Relaxed structures: Ca3Ni2Ga3

In Ca3Ni2Ga3, one Ca atom in 12 (9-fold site) was replaced by Sc or Hf. All runs used one cell of 32 atoms, in which the atoms and the lattice relaxed.

Ca3Ni2Ga3 (P21/m), relaxed in r2SCAN:
{"group": "P2_1/m", "cell": {"a": 4.091, "b": 14.969, "c": 5.77, "beta": 110.75}, "sites": [["Ca", "2e", 0.1398, 0.75, 0.2799], ["Ca", "4f", 0.4384, 0.6066, 0.8771], ["Ga", "2e", 0.1596, 0.25, 0.3187], ["Ga", "4f", 0.1646, 0.5383, 0.3293], ["Ni", "4f", 0.2734, 0.1082, 0.5466]]}

Ca3Ni2Ga3 (P21/m), relaxed in PBEsol:
{"group": "P2_1/m", "cell": {"a": 4.057, "b": 14.912, "c": 5.686, "beta": 110.89}, "sites": [["Ca", "2e", 0.1394, 0.75, 0.2792], ["Ca", "4f", 0.4381, 0.6068, 0.8768], ["Ga", "2e", 0.1586, 0.25, 0.3167], ["Ga", "4f", 0.1611, 0.5376, 0.3224], ["Ni", "4f", 0.2738, 0.1085, 0.5473]]}

Sc substituting for Ca (9-fold site) in Ca3Ni2Ga3 (P21/m), 1 in 12, relaxed in r2SCAN:
32
Lattice="2.0754 5.3106 0 -6.246 5.3183 0 4.1607 -0.0039 14.6977" pbc="T T T"
Ga -0.013 1.762 0.597
Ga -2.08 7.015 0.645
Ca -4.149 4.683 1.615
Ca -0.01 4.667 1.637
Ni -4.145 7.658 1.609
Ni -2.113 2.355 1.662
Ca -0.036 1.506 3.674
Ga 2.156 3.524 3.674
Ga -2.117 3.741 3.674
Sc -1.972 6.966 3.674
Ni 2.101 2.34 5.739
Ca -0.01 4.667 5.712
Ni -0.038 7.666 5.687
Ca -2.073 9.994 5.734
Ga -2.08 7.015 6.703
Ga -0.013 1.762 6.752
Ga 2.065 3.557 7.882
Ga -0.006 8.866 7.866
Ca 2.07 0.646 8.903
Ni -0.014 2.92 8.925
Ca -0.012 5.961 8.899
Ni -2.092 8.219 8.865
Ca 2.066 3.826 11.029
Ga -2.098 7.037 11.008
Ga 2.063 7.033 11.039
Ca -0.019 9.141 11.017
Ni 4.147 2.916 13.122
Ca -0.015 5.96 13.144
Ca 4.149 5.958 13.148
Ni 2.068 8.215 13.182
Ga 2.079 3.551 14.18
Ga -0.021 8.872 14.164

Sc substituting for Ca (9-fold site) in Ca3Ni2Ga3 (P21/m), 1 in 12, relaxed in PBEsol:
32
Lattice="2.0622 5.2254 0 -6.2098 5.2343 0 4.136 -0.0044 14.6186" pbc="T T T"
Ga -0.015 1.686 0.586
Ga -2.067 6.854 0.632
Ca -4.129 4.595 1.607
Ca -0.004 4.577 1.63
Ni -4.121 7.525 1.594
Ni -2.102 2.306 1.659
Ca -0.038 1.471 3.655
Ga 2.149 3.461 3.655
Ga -2.102 3.702 3.655
Sc -1.948 6.829 3.655
Ni 2.088 2.29 5.715
Ca -0.004 4.577 5.68
Ni -0.04 7.532 5.651
Ca -2.067 9.82 5.702
Ga -0.015 1.686 6.723
Ga -2.067 6.854 6.677
Ga 2.051 3.548 7.834
Ga -0.009 8.769 7.811
Ni -2.082 8.098 8.815
Ca 2.057 0.649 8.855
Ni -0.017 2.886 8.872
Ca -0.014 5.879 8.854
Ga -2.088 6.929 10.949
Ca 2.052 3.78 10.972
Ga 2.048 6.924 10.979
Ca -0.022 9.01 10.956
Ni 4.119 2.881 13.056
Ca -0.016 5.879 13.072
Ca 4.122 5.874 13.074
Ni 2.054 8.094 13.113
Ga 2.065 3.539 14.117
Ga -0.023 8.778 14.094

Hf substituting for Ca (9-fold site) in Ca3Ni2Ga3 (P21/m), 1 in 12, relaxed in r2SCAN:
32
Lattice="2.0694 5.2886 0 -6.2583 5.308 0 4.1639 -0.0097 14.6489" pbc="T T T"
Ga -0.025 1.772 0.609
Ga -2.085 6.962 0.667
Ca -4.17 4.678 1.613
Ni -4.146 7.614 1.609
Ni -2.144 2.333 1.727
Ca 0.006 4.647 1.654
Ca -0.055 1.512 3.662
Ga 2.198 3.471 3.662
Ga -2.129 3.87 3.662
Hf -1.88 6.99 3.662
Ni -0.075 7.622 5.597
Ni 2.112 2.306 5.716
Ca 0.006 4.647 5.67
Ca -2.1 9.966 5.712
Ga -0.025 1.772 6.715
Ga -2.085 6.962 6.657
Ga -0.017 8.831 7.809
Ga 2.052 3.533 7.851
Ni -2.106 8.184 8.807
Ca 2.061 0.635 8.869
Ni -0.031 2.91 8.899
Ca -0.025 5.939 8.859
Ca 2.051 3.809 10.999
Ga -2.121 7.014 10.964
Ga 2.043 7.004 11.01
Ca -0.043 9.107 10.974
Ni 4.133 2.9 13.075
Ca -0.033 5.933 13.104
Ca 4.139 5.929 13.114
Ni 2.058 8.174 13.166
Ga -0.042 8.831 14.122
Ga 2.077 3.533 14.165

Hf substituting for Ca (9-fold site) in Ca3Ni2Ga3 (P21/m), 1 in 12, relaxed in PBEsol:
32
Lattice="2.0604 5.1997 0 -6.2397 5.2222 0 4.1501 -0.0113 14.5445" pbc="T T T"
Ga -0.027 1.685 0.598
Ga -2.079 6.787 0.656
Ca 0.014 4.544 1.642
Ca -4.161 4.577 1.603
Ni -4.136 7.472 1.58
Ni -2.135 2.278 1.712
Ca -0.054 1.464 3.636
Ga 2.196 3.389 3.636
Ga -2.112 3.818 3.636
Hf -1.857 6.841 3.636
Ca 0.014 4.544 5.63
Ni -0.075 7.478 5.56
Ni 2.104 2.25 5.692
Ca -2.101 9.777 5.669
Ga -2.079 6.787 6.616
Ga -0.027 1.685 6.675
Ga -0.024 8.74 7.742
Ga 2.042 3.532 7.794
Ni -2.104 8.063 8.736
Ca 2.052 0.645 8.806
Ni -0.038 2.882 8.823
Ca -0.03 5.862 8.8
Ca 2.038 3.769 10.924
Ga -2.122 6.916 10.886
Ga 2.028 6.905 10.931
Ca -0.052 8.98 10.893
Ni 4.112 2.871 12.993
Ca -0.038 5.856 13.01
Ca 4.12 5.851 13.017
Ni 2.046 8.052 13.08
Ga -0.048 8.742 14.022
Ga 2.066 3.529 14.075
